Relaxed structures: GeO2

In GeO2, one Ge atom in 8 was replaced by Li or Te. All runs used one cell of 24 atoms, in which the atoms and the lattice relaxed.

Li substituting for Ge in GeO2 (P41212), 1 in 8, spin-polarized, relaxed in r2SCAN:
{"group": "C2", "cell": {"a": 14.735, "b": 7.656, "c": 7.138, "beta": 113.87}, "sites": [["Ge", "2b", 0, 0.3034, 0.5], ["Ge", "4c", 0.1083, 0.4787, 0.935], ["Ge", "4c", 0.1287, 0.0063, 0.4574], ["Ge", "4c", 0.2481, 0.6903, 0.7623], ["Li", "2a", 0, 0.871, 0], ["O", "4c", 0.0116, 0.4423, 0.7019], ["O", "4c", 0.0196, 0.9743, 0.2443], ["O", "4c", 0.0544, 0.6343, 0.0517], ["O", "4c", 0.1134, 0.1949, 0.5827], ["O", "4c", 0.14, 0.2972, 0.0965], ["O", "4c", 0.1515, 0.8312, 0.6275], ["O", "4c", 0.2157, 0.5744, 0.9383], ["O", "4c", 0.2334, 0.039, 0.4016]]}

Li substituting for Ge in GeO2 (P41212), 1 in 8, spin-polarized, relaxed in PBEsol:
{"group": "C2", "cell": {"a": 14.836, "b": 7.667, "c": 7.132, "beta": 113.45}, "sites": [["Ge", "2b", 0, 0.3012, 0.5], ["Ge", "4c", 0.1081, 0.4769, 0.9336], ["Ge", "4c", 0.1295, 0.0074, 0.4587], ["Ge", "4c", 0.2478, 0.6911, 0.7623], ["Li", "2a", 0, 0.8726, 0], ["O", "4c", 0.0105, 0.4417, 0.7019], ["O", "4c", 0.0215, 0.976, 0.2463], ["O", "4c", 0.0536, 0.6329, 0.0512], ["O", "4c", 0.1143, 0.1963, 0.5862], ["O", "4c", 0.1396, 0.2946, 0.0964], ["O", "4c", 0.1511, 0.833, 0.6318], ["O", "4c", 0.2161, 0.5729, 0.9396], ["O", "4c", 0.2354, 0.0401, 0.4062]]}

Te substituting for Ge in GeO2 (P41212), 1 in 8, relaxed in r2SCAN:
24
Lattice="-4.7894 4.7319 -0.0339 -5.3085 -5.256 -0.2597 5.26 0.4278 7.547" pbc="T T T"
Ge -4.098 0.777 -0.074
Te -4.723 -3.907 0.034
O -8.957 -0.965 0.292
O -3.829 -0.895 0.357
O -3.475 1.645 1.312
O -3.264 -3.365 1.357
Ge -3.246 -1.695 1.817
O -6.757 -1.877 1.95
Ge -3.164 3.265 1.878
O -1.655 -1.119 2.254
O -4.27 -1.382 3.205
Ge -5.994 -1.211 3.386
O 0.841 -1.141 3.43
O -6.368 0.493 3.559
Ge -0.853 -0.877 3.789
O -1.001 0.783 4.28
O -1.361 -1.864 5.122
O -1.237 3.351 5.146
Ge -1.772 -3.573 5.198
Ge -1.422 1.715 5.697
O 1.856 1.619 5.934
O -3.13 1.477 6.03
O -0.773 -4.377 6.347
O -0.547 1.393 7.169

Te substituting for Ge in GeO2 (P41212), 1 in 8, relaxed in PBEsol:
24
Lattice="-4.7993 4.7064 -0.0309 -5.3147 -5.223 -0.2554 5.2613 0.4211 7.6052" pbc="T T T"
Ge -4.101 0.768 -0.076
Te -4.709 -3.85 0.02
O -9.019 -0.967 0.301
O -3.845 -0.922 0.353
O -3.464 1.609 1.331
O -3.266 -3.369 1.396
Ge -3.257 -1.683 1.847
Ge -3.18 3.249 1.895
O -6.762 -1.864 1.958
O -1.653 -1.1 2.269
O -4.276 -1.356 3.247
Ge -6.013 -1.197 3.416
O 0.852 -1.169 3.472
O -6.387 0.518 3.598
Ge -0.852 -0.877 3.817
O -0.958 0.804 4.292
O -1.376 -1.827 5.184
O -1.248 3.357 5.198
Ge -1.789 -3.549 5.256
Ge -1.407 1.701 5.734
O 1.827 1.61 5.968
O -3.125 1.426 6.05
O -0.811 -4.346 6.439
O -0.564 1.38 7.239
